Relaxed structures: Ta5WC6

Films of Ta5WC6 with (010) faces were cut to different thicknesses. Each has the bulk's composition, and bare surfaces. The in-plane lattice was held at the bulk's, and all atoms relaxed.

The (010) surface of Ta5WC6 (Cmmm), 6.7 Å film, relaxed in PBE (GPAW):
12
Lattice="4.4571 0 0 0 4.4558 0 0 0 17.4762" pbc="T T F"
C 2.229 0 6.385
C 0 2.228 6.428
Ta 0 0 6.654
Ta 2.229 2.228 6.654
C 0 0 8.738
W 2.229 0 8.738
Ta 0 2.228 8.738
C 2.229 2.228 8.738
Ta 0 0 10.822
Ta 2.229 2.228 10.822
C 0 2.228 11.048
C 2.229 0 11.091

The (010) surface of Ta5WC6 (Cmmm), 13.4 Å film, relaxed in PBE (GPAW):
24
Lattice="4.4571 0 0 0 4.4558 0 0 0 24.1769" pbc="T T F"
C 2.229 0 6.411
C 0 2.228 6.446
Ta 0 0 6.638
Ta 2.229 2.228 6.644
C 0 0 8.707
C 2.229 2.228 8.713
W 2.229 0 8.792
Ta 0 2.228 8.78
Ta 0 0 10.941
Ta 2.229 2.228 10.925
C 2.229 0 11.004
C 0 2.228 11.002
C 0 0 13.175
Ta 0 2.228 13.236
C 2.229 2.228 13.173
Ta 2.229 0 13.252
Ta 0 0 15.397
W 2.229 2.228 15.385
C 2.229 0 15.464
C 0 2.228 15.47
Ta 2.229 0 17.533
Ta 0 2.228 17.539
C 0 0 17.731
C 2.229 2.228 17.766

The (010) surface of Ta5WC6 (Cmmm), 20.1 Å film, relaxed in PBE (GPAW):
36
Lattice="4.4571 0 0 0 4.4558 0 0 0 30.8775" pbc="T T F"
C 2.229 0 6.405
C 0 2.228 6.453
Ta 0 0 6.639
Ta 2.229 2.228 6.642
C 0 0 8.708
C 2.229 2.228 8.71
W 2.229 0 8.797
Ta 0 2.228 8.78
Ta 0 0 10.947
Ta 2.229 2.228 10.931
C 2.229 0 11.001
C 0 2.228 10.993
C 0 0 13.189
Ta 0 2.228 13.232
C 2.229 2.228 13.186
Ta 2.229 0 13.256
Ta 0 0 15.439
C 2.229 0 15.439
C 0 2.228 15.439
W 2.229 2.228 15.439
Ta 2.229 0 17.622
Ta 0 2.228 17.646
C 0 0 17.689
C 2.229 2.228 17.691
Ta 0 0 19.931
C 2.229 0 19.876
C 0 2.228 19.885
Ta 2.229 2.228 19.946
W 2.229 0 22.081
Ta 0 2.228 22.097
C 0 0 22.17
C 2.229 2.228 22.167
Ta 0 0 24.238
Ta 2.229 2.228 24.236
C 0 2.228 24.424
C 2.229 0 24.473
